Relaxed structures: Hf2Zr3S10

Biaxial strain was applied to a sheet of Hf2Zr3S10 in its plane. Positive strain is tensile. Only the atoms relaxed in the strained cells.

A sheet of Hf2Zr3S10, relaxed in PBE:
15
Lattice="0.4216 -3.6489 0 15.5813 3.6491 0 0 0 15.9314" pbc="T T F"
S 1.275 -1.702 6.519
S 7.574 -0.974 6.526
S 13.895 -0.243 6.508
S 4.236 0.489 6.528
S 10.5 1.213 6.512
Zr 3.382 -1.458 7.978
Hf 9.677 -0.731 7.958
Zr 0 0 7.966
Hf 6.326 0.731 7.974
Zr 12.621 1.458 7.954
S 5.503 -1.213 9.42
S 11.767 -0.489 9.403
S 2.108 0.244 9.424
S 8.429 0.974 9.405
S 14.728 1.702 9.412

A sheet of Hf2Zr3S10, -2.4% biaxial strain in its plane, relaxed in PBE:
15
Lattice="0.4116 -3.5616 0 15.2069 3.5613 0 0 0 15.9314" pbc="T T F"
S 1.245 -1.661 6.479
S 7.391 -0.951 6.487
S 13.562 -0.238 6.466
S 4.132 0.477 6.489
S 10.248 1.184 6.472
Zr 3.3 -1.423 7.979
Hf 9.445 -0.713 7.957
Zr 0 0 7.966
Hf 6.174 0.713 7.974
Zr 12.319 1.423 7.952
S 11.486 -0.478 9.443
S 8.228 0.95 9.444
S 5.37 -1.184 9.46
S 2.056 0.238 9.466
S 14.373 1.66 9.453

A sheet of Hf2Zr3S10, -2.4% biaxial strain in its plane, relaxed in r2SCAN:
15
Lattice="0.412 -3.5657 0 15.2254 3.5658 0 0 0 15.9314" pbc="T T F"
S 1.248 -1.662 6.491
S 7.401 -0.952 6.505
S 13.577 -0.238 6.479
S 4.144 0.479 6.502
S 10.255 1.185 6.488
Zr 3.308 -1.424 7.978
Hf 9.454 -0.714 7.958
Zr 0 0 7.966
Hf 6.184 0.714 7.974
Zr 12.33 1.425 7.953
S 5.382 -1.185 9.443
S 11.494 -0.479 9.429
S 8.237 0.952 9.427
S 14.39 1.663 9.44
S 2.061 0.238 9.452

A sheet of Hf2Zr3S10, -1.2% biaxial strain in its plane, relaxed in PBE:
15
Lattice="0.4166 -3.6054 0 15.3939 3.6051 0 0 0 15.9314" pbc="T T F"
S 1.26 -1.681 6.499
S 7.482 -0.962 6.506
S 13.728 -0.241 6.487
S 4.184 0.483 6.508
S 10.374 1.198 6.492
Zr 3.341 -1.441 7.978
Hf 9.561 -0.722 7.958
Zr 0 0 7.966
Hf 6.25 0.722 7.974
Zr 12.47 1.441 7.953
S 5.437 -1.199 9.44
S 11.626 -0.484 9.423
S 2.082 0.241 9.445
S 8.328 0.962 9.425
S 14.551 1.681 9.433

A sheet of Hf2Zr3S10, -1.2% biaxial strain in its plane, relaxed in r2SCAN:
15
Lattice="0.417 -3.6095 0 15.4126 3.6096 0 0 0 15.9314" pbc="T T F"
S 1.263 -1.683 6.512
S 7.492 -0.963 6.524
S 13.743 -0.241 6.499
S 4.196 0.485 6.523
S 10.38 1.199 6.507
Zr 3.349 -1.442 7.979
Hf 9.569 -0.723 7.957
Zr 0 0 7.966
Hf 6.26 0.723 7.974
Zr 12.481 1.442 7.953
S 5.449 -1.199 9.424
S 11.634 -0.485 9.409
S 2.087 0.241 9.432
S 8.338 0.963 9.408
S 14.566 1.683 9.42

A sheet of Hf2Zr3S10, +1.2% biaxial strain in its plane, relaxed in PBE:
15
Lattice="0.4267 -3.6929 0 15.7679 3.6927 0 0 0 15.9314" pbc="T T F"
S 1.29 -1.722 6.54
S 7.665 -0.986 6.546
S 14.06 -0.247 6.529
S 4.288 0.495 6.548
S 10.625 1.227 6.533
Zr 3.423 -1.475 7.977
Hf 9.792 -0.74 7.958
Zr 0 0 7.966
Hf 6.402 0.74 7.973
Zr 12.771 1.475 7.954
S 5.569 -1.228 9.399
S 11.907 -0.496 9.383
S 2.134 0.247 9.402
S 8.529 0.985 9.386
S 14.905 1.722 9.391

A sheet of Hf2Zr3S10, +1.2% biaxial strain in its plane, relaxed in r2SCAN:
15
Lattice="0.4272 -3.6972 0 15.787 3.6973 0 0 0 15.9314" pbc="T T F"
S 14.075 -0.247 6.542
S 10.632 1.228 6.547
S 1.293 -1.724 6.552
S 7.675 -0.986 6.562
S 4.3 0.497 6.562
Zr 3.432 -1.477 7.977
Hf 9.801 -0.741 7.957
Zr 0 0 7.966
Hf 6.413 0.741 7.974
Zr 12.783 1.477 7.954
S 5.582 -1.228 9.384
S 11.914 -0.497 9.37
S 2.139 0.247 9.39
S 8.539 0.987 9.369
S 14.921 1.724 9.379

A sheet of Hf2Zr3S10, +2.4% biaxial strain in its plane, relaxed in PBE:
15
Lattice="0.4318 -3.7367 0 15.9548 3.7365 0 0 0 15.9314" pbc="T T F"
S 1.305 -1.743 6.561
S 7.757 -0.997 6.566
S 14.226 -0.25 6.551
S 4.339 0.501 6.569
S 10.751 1.242 6.553
Zr 3.464 -1.493 7.977
Hf 9.908 -0.749 7.958
Zr 0 0 7.966
Hf 6.479 0.748 7.974
Zr 12.922 1.493 7.955
S 5.636 -1.242 9.378
S 12.047 -0.502 9.362
S 2.16 0.25 9.38
S 8.63 0.997 9.365
S 15.081 1.742 9.37

A sheet of Hf2Zr3S10, +2.4% biaxial strain in its plane, relaxed in r2SCAN:
15
Lattice="0.4322 -3.741 0 15.9742 3.7411 0 0 0 15.9314" pbc="T T F"
S 1.309 -1.744 6.573
S 7.767 -0.998 6.582
S 14.241 -0.25 6.563
S 4.352 0.503 6.583
S 10.757 1.243 6.567
Zr 3.473 -1.494 7.977
Hf 9.916 -0.75 7.957
Zr 0 0 7.966
Hf 6.49 0.75 7.974
Zr 12.933 1.494 7.954
S 12.055 -0.503 9.349
S 8.64 0.998 9.35
S 5.65 -1.243 9.364
S 2.166 0.25 9.369
S 15.098 1.744 9.358
